Computed properties of Cd2Hg3S3Se2 (Imm2)

The starting structure is that of HgS (F-43m), with 2/5 of the S replaced by Se and 2/5 of the Hg replaced by Cd in one ordered arrangement.

HSE06: hybrid DFT, gave the structure
r2SCAN: meta-GGA DFT, relaxed for itself
PET-MAD-S 1.6: machine-learned potential, relaxed for itself
r2SCAN+D3(BJ)-ATM: meta-GGA DFT, relaxed for itself

Computing times, on virtual CPUs of a shared AMD EPYC server
Method | k-points | One run
HSE06 | 6×6×6 | 68 s on 12 CPUs
r2SCAN | 6×6×6 | 2.8 min on 1 CPU
r2SCAN+D3(BJ)-ATM | 6×6×6 | 76 s on 1 CPU
HISS | 4×4×4 | 71 s on 4 CPUs
PET-MAD-S 1.6 | n/a | under 1 s on 1 CPU
One run is the wall time to compute the 10-atom cell from scratch, at fixed geometry with those k-points, plus any analysis of its bands, orbitals and charges, which differs between methods. Semilocal runs correct the energies, forces and stresses of HISS for a coarse k-mesh, and a single run's time leaves them out.

Spin-orbit coupling is left out of the properties listed below, though the crystal holds Hg. The formation energy's elemental references include the S8 molecule.

Orthorhombic, Imm2 (No. 44), with a = 4.255 Å, b = 4.256 Å, c = 29.967 Å
S 2b (1/2, 0, 0.2487), 2b (0, 1/2, 0.1521), 2b (1/2, 0, 0.4504)
Se 2b (0, 1/2, 0.3487), 2b (1/2, 0, 0.0505)
Cd 2a (0, 0, 0.9979), 2a (0, 0, 0.7962)
Hg 2a (0, 0, 0.4018), 2a (0, 0, 0.2002), 2a (0, 0, 0.6036)

Cd has 2 S at 2.56 and 2 Se at 2.65 Å.

At 0 K, PBEsol in a DFT program finds no imaginary vibration at the zone centre.

Property | HSE06 | r2SCAN | PET-MAD-S 1.6 | r2SCAN+D3(BJ)-ATM
Band gap (eV) | 0.72 | 0.21 | n/a | 0.23
Formation energy (eV/atom) | −0.466 | −0.452 | −0.456 | −0.466
Volume per atom (Å³) | 27.14 | 27.13 | 27.23 | 26.80
Bulk modulus (GPa) | n/a | n/a | 52 | n/a
Shear modulus (GPa) | n/a | n/a | 13 | n/a
Debye temperature from elasticity (K) | n/a | n/a | 159 | n/a

The force field Stillinger-Weber disagrees on the Debye temperature from elasticity, giving 224 K. The hybrid HISS in a DFT program disagrees on the band gap, giving 1.10 eV.